Relaxed structures: CaTl2Br4

One point defect at a time was put into CaTl2Br4: Br vacancy (2-fold site); Tl vacancy; H interstitial. The perfect cell has 35 atoms. Its lattice was held, and the atoms relaxed.

CaTl2Br4 (P-1), relaxed in PBEsol:
{"group": "P-1", "cell": {"a": 4.208, "b": 7.294, "c": 8.606, "alpha": 68.65, "beta": 75.85, "gamma": 73.24}, "sites": [["Br", "2i", 0.0488, 0.2457, 0.6565], ["Br", "2i", 0.343, 0.2489, 0.0652], ["Ca", "1a", 0, 0, 0], ["Tl", "2i", 0.363, 0.5876, 0.6857]]}

A neutral Br vacancy (2-fold site) in CaTl2Br4 (P-1), 35-atom cell, spin-polarized, relaxed in PBEsol:
34
Lattice="4.1815 4.2075 -8.0051 -2.8014 -6.3113 -7.8608 -6.9829 10.5188 0.1444" pbc="T T T"
Br -3.812 6.25 -15.276
Tl -1.447 -0.036 -13.112
Tl -1.506 4.245 -13.102
Br -5.777 8.625 -12.93
Br -1.892 -2.195 -10.72
Br -1.858 2.107 -10.663
Br -2.355 6.385 -10.648
Tl -6.125 6.501 -10.636
Tl 0.909 0.416 -10.323
Tl 0.839 3.857 -10.243
Br 2.321 6.34 -8.453
Br -4.704 0.009 -8.427
Br -4.762 4.145 -8.385
Br -4.741 8.389 -8.289
Ca -2.731 -2.057 -8.015
Ca -2.789 2.125 -7.972
Ca -2.842 6.232 -7.82
Ca -9.682 4.328 -7.69
Ca -2.773 10.343 -7.724
Br -0.822 0.047 -7.546
Br -7.745 6.336 -7.535
Br -0.843 4.2 -7.412
Br -0.903 8.309 -7.239
Tl -6.27 8.381 -5.384
Tl -6.232 4.235 -5.306
Br -4.115 10.81 -5.288
Br -3.195 -2.022 -5.186
Br -3.404 2.234 -5.162
Br -3.752 6.304 -5.103
Tl -0.102 1.955 -4.906
Br 0.22 -0.337 -2.735
Br -6.432 6.263 -2.498
Tl -3.997 8.37 -2.433
Tl -3.977 4.067 -2.34

A neutral Tl vacancy in CaTl2Br4 (P-1), 35-atom cell, relaxed in PBEsol:
34
Lattice="4.1815 4.2075 -8.0051 -2.8014 -6.3113 -7.8608 -6.9829 10.5188 0.1444" pbc="T T T"
Tl -1.827 0.154 -13.34
Br 0.542 -2.097 -13.166
Br 0.773 1.981 -13.069
Tl 0.255 4.206 -10.821
Br -2.013 -2.093 -10.571
Br -1.989 6.322 -10.584
Br -1.942 2.057 -10.539
Tl 0.477 -0.029 -10.396
Tl -6.596 6.298 -10.254
Br 2.227 2.094 -8.519
Br 2.236 6.344 -8.505
Br -4.678 0.033 -8.365
Br -4.687 4.188 -8.337
Br -4.717 8.397 -8.324
Ca 4.127 4.207 -8.04
Ca -2.817 -2.094 -7.844
Ca -2.762 2.093 -7.812
Ca -2.769 6.317 -7.841
Ca -2.797 10.531 -7.815
Br -0.842 4.227 -7.42
Br -0.893 8.427 -7.36
Br -0.857 -0.032 -7.335
Br -7.906 2.151 -7.254
Br -7.877 6.276 -7.254
Tl 0.89 2.16 -5.471
Tl -5.959 4.026 -5.323
Tl -6.079 8.351 -5.286
Br -3.604 6.305 -5.118
Br -3.698 10.529 -5.134
Br -3.338 2.232 -5.026
Br -6.256 6.292 -2.567
Br -6.273 10.54 -2.619
Tl -3.76 4.26 -2.32
Tl -3.816 8.404 -2.334

A neutral H interstitial in CaTl2Br4 (P-1), 35-atom cell, spin-polarized, relaxed in PBEsol:
36
Lattice="4.1815 4.2075 -8.0051 -2.8014 -6.3113 -7.8608 -6.9829 10.5188 0.1444" pbc="T T T"
Ca 1.311 -2.071 -15.772
Tl -1.786 4.245 -13.279
Tl -1.924 0.072 -13.232
Br 0.486 -2.114 -13.066
Br 0.669 2.145 -13.046
Br -2.394 -2.043 -10.602
Br -1.987 2.185 -10.599
Br -2.004 6.632 -10.54
Br -2.132 10.095 -10.538
Tl 0.373 -0.06 -10.384
Tl 0.57 4.227 -10.437
H -2.19 8.439 -10.441
Tl -6.67 6.315 -10.179
Br 2.248 2.091 -8.506
Br -4.595 4.338 -8.361
Br 2.221 6.366 -8.354
Br -4.73 0.093 -8.268
Br -4.723 8.415 -8.21
Ca -2.763 2.162 -7.897
Ca -2.819 -2.055 -7.776
Ca -2.714 6.412 -7.742
Ca -2.857 10.537 -7.705
Br -0.899 0.032 -7.416
Br -0.832 4.271 -7.418
Br -0.856 8.539 -7.268
Br -7.924 2.137 -7.229
Br -7.917 6.325 -7.15
Tl -5.85 4.235 -5.524
Tl 0.801 2.134 -5.406
Br -3.407 2.138 -5.12
Tl -6.081 8.522 -5.069
Br -3.457 6.367 -5.031
Br -3.658 10.618 -5.017
Br 0.543 0.166 -2.682
Tl -2.947 4.262 -2.696
Tl -3.897 8.635 -2.456
